Relaxed structures: Ti3Al

In Ti3Al, every Ti atom was replaced by La or Ta. Each began in the structure of Ti3Al, and the atoms and the lattice relaxed within its symmetry.

Ta3Al (P63/mmc), unstable to distortion according to a learned potential, relaxed in r2SCAN (VASP):
{"group": "P6_3/mmc", "cell": {"a": 5.812, "c": 4.802}, "sites": [["Al", "2c", "1/3", "2/3", 0.25], ["Ta", "6h", 0.165, 0.3299, 0.75]]}

Ta3Al (P63/mmc), unstable to distortion according to a learned potential, relaxed in PBEsol (Quantum ESPRESSO):
{"group": "P6_3/mmc", "cell": {"a": 5.77, "c": 4.762}, "sites": [["Al", "2c", "1/3", "2/3", 0.25], ["Ta", "6h", 0.1655, 0.331, 0.75]]}
